Relaxed structures: NiRuAl3

The Ni and Ru atoms of NiRuAl3 were arranged in different patterns on the sites that they share. All patterns used one cell of 10 atoms with 4 of these sites, and the atoms and the lattice relaxed.

NiRuAl3 (Cmmm), relaxed in r2SCAN:
{"group": "Cmmm", "cell": {"a": 4.23, "b": 14.609, "c": 4.24}, "sites": [["Al", "2a", 0, 0, 0], ["Al", "2c", 0, 0.5, 0.5], ["Al", "4i", 0, 0.1905, 0], ["Al", "4j", 0, 0.3072, 0.5], ["Ni", "4i", 0, 0.3953, 0], ["Ru", "4j", 0, 0.1013, 0.5]]}

NiRuAl3 (Cmmm), relaxed in PBEsol:
{"group": "Cmmm", "cell": {"a": 4.236, "b": 14.551, "c": 4.246}, "sites": [["Al", "2a", 0, 0, 0], ["Al", "2c", 0, 0.5, 0.5], ["Al", "4i", 0, 0.1903, 0], ["Al", "4j", 0, 0.3073, 0.5], ["Ni", "4i", 0, 0.3952, 0], ["Ru", "4j", 0, 0.1012, 0.5]]}

NiRuAl3 (Cmmm), relaxed in r2SCAN+rVV10:
{"group": "Cmmm", "cell": {"a": 4.222, "b": 14.584, "c": 4.231}, "sites": [["Al", "2a", 0, 0, 0], ["Al", "2c", 0, 0.5, 0.5], ["Al", "4i", 0, 0.1906, 0], ["Al", "4j", 0, 0.3071, 0.5], ["Ni", "4i", 0, 0.3955, 0], ["Ru", "4j", 0, 0.1013, 0.5]]}

NiRuAl3 (Cmcm), unstable to distortion according to a learned potential, relaxed in PBEsol:
{"group": "Cmcm", "cell": {"a": 4.297, "b": 14.164, "c": 4.297}, "sites": [["Al", "4c", 0, 0.0563, 0.75], ["Al", "4c", 0, 0.2492, 0.75], ["Al", "4c", 0, 0.4408, 0.75], ["Ni", "4c", 0, 0.3526, 0.25], ["Ru", "4c", 0, 0.147, 0.25]]}

NiRuAl3 (Cmcm), unstable to distortion according to a learned potential, relaxed in r2SCAN+rVV10:
{"group": "Cmcm", "cell": {"a": 4.284, "b": 14.179, "c": 4.285}, "sites": [["Al", "4c", 0, 0.0589, 0.75], ["Al", "4c", 0, 0.2508, 0.75], ["Al", "4c", 0, 0.4439, 0.75], ["Ni", "4c", 0, 0.1473, 0.25], ["Ru", "4c", 0, 0.3531, 0.25]]}

NiRuAl3 (I4mm), relaxed in r2SCAN:
{"group": "I4mm", "cell": {"a": 3.056, "c": 13.974}, "sites": [["Al", "2a", 0, 0, 0.0002], ["Al", "2a", 0, 0, 0.1911], ["Al", "2a", 0, 0, 0.806], ["Ni", "2a", 0, 0, 0.6055], ["Ru", "2a", 0, 0, 0.3971]]}

NiRuAl3 (I4mm), relaxed in r2SCAN+rVV10:
{"group": "I4mm", "cell": {"a": 3.05, "c": 13.948}, "sites": [["Al", "2a", 0, 0, 0.0003], ["Al", "2a", 0, 0, 0.1911], ["Al", "2a", 0, 0, 0.806], ["Ni", "2a", 0, 0, 0.6054], ["Ru", "2a", 0, 0, 0.3972]]}
